Relaxed structures: MgH2

In MgH2, every Mg atom was replaced by Be, Hg or Pb. Each began in the structure of MgH2, and the atoms and the lattice relaxed within its symmetry.

BeH2 (P42/mnm), relaxed in PBEsol (VASP):
{"group": "P4_2/mnm", "cell": {"a": 3.807, "c": 2.303}, "sites": [["Be", "2a", 0, 0, 0], ["H", "4f", 0.1973, 0.8027, 0.5]]}

BeH2 (P42/mnm), relaxed in LDA (Quantum ESPRESSO):
{"group": "P4_2/mnm", "cell": {"a": 3.773, "c": 2.283}, "sites": [["Be", "2a", 0, 0, 0], ["H", "4f", 0.1974, 0.8026, 0.5]]}

BeH2 (P42/mnm), relaxed in r2SCAN (GPAW):
{"group": "P4_2/mnm", "cell": {"a": 3.839, "c": 2.304}, "sites": [["Be", "2a", 0, 0, 0], ["H", "4f", 0.195, 0.805, 0.5]]}

HgH2 (P42/mnm), relaxed in PBEsol (VASP):
{"group": "P4_2/mnm", "cell": {"a": 5.11, "c": 3.348}, "sites": [["H", "4f", 0.2321, 0.2321, 0], ["Hg", "2a", 0, 0, 0]]}

HgH2 (P42/mnm), relaxed in r2SCAN (GPAW):
{"group": "P4_2/mnm", "cell": {"a": 5.271, "c": 3.523}, "sites": [["H", "4f", 0.2225, 0.2225, 0], ["Hg", "2a", 0, 0, 0]]}

PbH2 (P42/mnm), unstable to distortion according to a learned potential, relaxed in PBEsol (VASP):
{"group": "P4_2/mnm", "cell": {"a": 4.945, "c": 3.774}, "sites": [["H", "4f", 0.1841, 0.8159, 0.5], ["Pb", "2a", 0, 0, 0]]}

PbH2 (P42/mnm), unstable to distortion according to a learned potential, relaxed in r2SCAN (GPAW):
{"group": "P4_2/mnm", "cell": {"a": 5.045, "c": 3.776}, "sites": [["H", "4f", 0.1865, 0.8135, 0.5], ["Pb", "2a", 0, 0, 0]]}
